Relaxed structures: Al4AsSb3

In Al4AsSb3, one Al atom in 16 (site 1 of 2) was replaced by Zn or Sn. All runs used one cell of 32 atoms, in which the atoms and the lattice relaxed.

Al4AsSb3 (I-42m), relaxed in HSE06:
{"group": "I-42m", "cell": {"a": 6.048, "c": 24.16}, "sites": [["Al", "8i", 0.2337, 0.2337, 0.6852], ["Al", "8i", 0.2427, 0.2427, 0.4351], ["As", "4e", 0, 0, 0.3767], ["Sb", "4c", 0, 0.5, 0], ["Sb", "4d", 0, 0.5, 0.25], ["Sb", "4e", 0, 0, 0.1271]]}

Zn substituting for Al (site 1 of 2) in Al4AsSb3 (I-42m), 1 in 16, relaxed in r2SCAN:
32
Lattice="6.0023 -6.0023 0 -6.0523 -6.0523 -0.0064 3.0198 3.0198 -12.1557" pbc="T T T"
Sb 2.969 -5.993 -12.148
Sb 0.009 -3.033 -12.148
Al 1.428 -7.485 -10.591
Al -1.483 -4.574 -10.591
Al 4.551 -4.556 -10.582
Al 1.446 -1.452 -10.582
As -0.032 -6.034 -9.159
Sb -3.037 -3.037 -9.067
Sb 3.001 -3.001 -9.067
As 0.006 0.006 -9.145
Al 1.385 -4.618 -7.667
Al -1.419 -1.419 -7.68
Al 4.609 -1.393 -7.649
Al 1.412 1.412 -7.64
Sb -0.044 -9.043 -6.063
Sb -3.041 -6.046 -6.063
Sb 2.988 -6.024 -6.09
Sb -0.022 -3.014 -6.09
Al 1.561 -7.608 -4.495
Al -1.606 -4.441 -4.495
Al 4.375 -4.404 -4.497
Al 1.599 -1.627 -4.497
Sb -0.045 -6.048 -3.061
Sb 0.002 0.002 -3.085
As -3.019 -3.019 -3.002
As 2.994 -3.009 -2.998
Zn -1.602 -7.605 -1.642
Al -4.485 -4.485 -1.6
Al 1.529 -4.473 -1.619
Al -1.556 -1.556 -1.577
Sb 2.984 -6.004 -0.005
Sb -0.002 -3.018 -0.005

Zn substituting for Al (site 1 of 2) in Al4AsSb3 (I-42m), 1 in 16, relaxed in PBEsol:
32
Lattice="5.9807 -5.9807 0 -6.0361 -6.0361 -0.0061 3.012 3.012 -12.1174" pbc="T T T"
Sb 2.95 -5.965 -12.118
Sb 0.016 -3.031 -12.118
Al 1.426 -7.462 -10.561
Al -1.481 -4.555 -10.561
Al 4.529 -4.539 -10.552
Al 1.442 -1.452 -10.552
As -0.035 -6.016 -9.138
As 0.007 0.007 -9.125
Sb -3.029 -3.029 -9.031
Sb 2.991 -2.99 -9.031
Al -1.412 -1.412 -7.658
Al 1.374 -4.606 -7.646
Al 4.598 -1.383 -7.626
Al 1.405 1.405 -7.616
Sb 2.976 -6.004 -6.069
Sb -0.023 -3.005 -6.069
Sb -0.048 -9.015 -6.04
Sb -3.034 -6.028 -6.04
Al 1.556 -7.586 -4.48
Al -1.605 -4.424 -4.48
Al 4.354 -4.384 -4.483
Al 1.597 -1.626 -4.483
Sb 0.002 0.002 -3.082
Sb -0.054 -6.035 -3.05
As -3.012 -3.012 -2.983
As 2.992 -2.989 -2.971
Zn -1.596 -7.577 -1.633
Al -4.477 -4.477 -1.588
Al 1.52 -4.461 -1.619
Al -1.549 -1.549 -1.573
Sb 2.971 -5.983 -0.004
Sb -0.002 -3.01 -0.004

Zn substituting for Al (site 1 of 2) in Al4AsSb3 (I-42m), 1 in 16, relaxed in HSE06:
32
Lattice="6.0081 -6.0081 0 -6.0478 -6.0478 -0.0203 3.0036 3.0036 -12.1307" pbc="T T T"
Sb 2.973 -6.01 -12.126
Sb -0.002 -3.035 -12.126
Al 1.422 -7.502 -10.582
Al -1.494 -4.586 -10.582
Al 4.544 -4.572 -10.561
Al 1.436 -1.464 -10.561
As -0.036 -6.044 -9.153
Sb -3.044 -3.044 -9.063
Sb 2.997 -3.011 -9.054
As -0.001 -0.001 -9.126
Al 1.379 -4.629 -7.659
Al -1.433 -1.433 -7.668
Al 4.599 -1.409 -7.629
Al 1.403 1.403 -7.62
Sb -0.04 -9.05 -6.065
Sb -3.042 -6.048 -6.065
Sb 2.985 -6.033 -6.088
Sb -0.025 -3.023 -6.088
Al 1.56 -7.618 -4.497
Al -1.61 -4.448 -4.497
Al 4.373 -4.422 -4.496
Al 1.586 -1.635 -4.496
Sb -0.034 -6.042 -3.07
Sb -0.001 -0.001 -3.083
As -3.019 -3.019 -3.005
As 2.989 -3.019 -3.006
Zn -1.604 -7.612 -1.652
Al -4.488 -4.488 -1.604
Al 1.529 -4.479 -1.619
Al -1.557 -1.557 -1.576
Sb 2.993 -6.004 -0.009
Sb 0.004 -3.015 -0.009

Sn substituting for Al (site 1 of 2) in Al4AsSb3 (I-42m), 1 in 16, relaxed in r2SCAN:
32
Lattice="6.0761 -6.0761 0 -6.1132 -6.1132 -0.031 3.0257 3.0257 -12.1116" pbc="T T T"
Sb 6.068 -3.054 -12.117
Sb 3.022 -0.008 -12.117
Sb 3.107 -6.174 -12.023
Sb -0.098 -2.969 -12.023
Al 1.419 -7.613 -10.548
Al -1.537 -4.657 -10.548
Al 4.626 -4.606 -10.506
Al 1.47 -1.451 -10.506
As -0.045 -6.121 -9.148
Sb -3.101 -3.101 -9.051
As 0.019 0.019 -9.093
Sb 3.022 -3.054 -9.033
Al 1.386 -4.69 -7.658
Al -1.454 -1.454 -7.716
Al 4.645 -1.431 -7.618
Al 1.417 1.417 -7.565
Sb 3.021 -6.136 -6.129
Sb -0.06 -3.055 -6.129
Sb -0.059 -9.15 -6.049
Sb -3.074 -6.135 -6.049
Al 1.612 -7.73 -4.528
Al -1.654 -4.464 -4.528
Al 4.415 -4.53 -4.533
Al 1.546 -1.661 -4.533
Sb 0.096 -5.981 -3.188
As 2.883 -3.193 -3.11
Sb -0.009 -0.009 -3.083
As -3.055 -3.055 -3.005
Sn -1.6 -7.676 -1.643
Al -4.539 -4.539 -1.621
Al 1.539 -4.537 -1.551
Al -1.577 -1.577 -1.587

Sn substituting for Al (site 1 of 2) in Al4AsSb3 (I-42m), 1 in 16, relaxed in PBEsol:
32
Lattice="6.0628 -6.0628 0 -6.103 -6.103 -0.0264 3.0251 3.0251 -12.0432" pbc="T T T"
Sb 3.091 -6.155 -11.959
Sb -0.092 -2.971 -11.959
Sb 6.061 -3.05 -12.044
Sb 3.013 -0.002 -12.044
Al 1.415 -7.598 -10.482
Al -1.535 -4.648 -10.482
Al 4.609 -4.589 -10.446
Al 1.473 -1.454 -10.446
As -0.045 -6.108 -9.097
As 0.02 0.02 -9.053
Sb -3.09 -3.09 -8.988
Sb 3.016 -3.047 -8.967
Al -1.443 -1.443 -7.674
Al 1.379 -4.684 -7.611
Al 4.641 -1.422 -7.575
Al 1.414 1.414 -7.524
Sb 3.016 -6.12 -6.091
Sb -0.058 -3.047 -6.091
Sb -0.061 -9.131 -6.009
Sb -3.068 -6.124 -6.009
Al 1.617 -7.722 -4.502
Al 4.403 -4.513 -4.504
Al -1.659 -4.446 -4.502
Al 1.55 -1.659 -4.504
Sb 0.111 -5.952 -3.184
As 2.891 -3.172 -3.064
Sb -0.01 -0.01 -3.076
As -3.051 -3.051 -2.975
Sn -1.58 -7.643 -1.647
Al -4.538 -4.538 -1.615
Al -1.572 -1.572 -1.582
Al 1.537 -4.526 -1.522

Sn substituting for Al (site 1 of 2) in Al4AsSb3 (I-42m), 1 in 16, relaxed in HSE06:
32
Lattice="6.0618 -6.0618 0 -6.0967 -6.0967 -0.0276 3.021 3.021 -12.1333" pbc="T T T"
Sb 6.055 -3.046 -12.137
Sb 3.015 -0.006 -12.137
Sb 3.099 -6.155 -12.044
Sb -0.094 -2.963 -12.044
Al 1.419 -7.593 -10.564
Al -1.531 -4.643 -10.564
Al 4.615 -4.592 -10.526
Al 1.469 -1.446 -10.526
As -0.042 -6.104 -9.159
Sb -3.09 -3.09 -9.065
As 0.02 0.02 -9.109
Sb 3.018 -3.044 -9.05
Al 1.387 -4.675 -7.668
Al -1.449 -1.449 -7.729
Al 4.634 -1.428 -7.627
Al 1.417 1.417 -7.576
Sb -0.056 -9.126 -6.056
Sb -3.065 -6.118 -6.056
Sb 3.017 -6.118 -6.139
Sb -0.056 -3.045 -6.139
Al 1.612 -7.708 -4.537
Al 4.407 -4.519 -4.54
Al -1.646 -4.45 -4.537
Al 1.542 -1.655 -4.54
Sb 0.1 -5.961 -3.195
As 2.882 -3.18 -3.11
Sb -0.009 -0.009 -3.088
As -3.046 -3.046 -3.009
Sn -1.587 -7.649 -1.643
Al -4.529 -4.529 -1.619
Al -1.571 -1.571 -1.588
Al 1.536 -4.526 -1.549
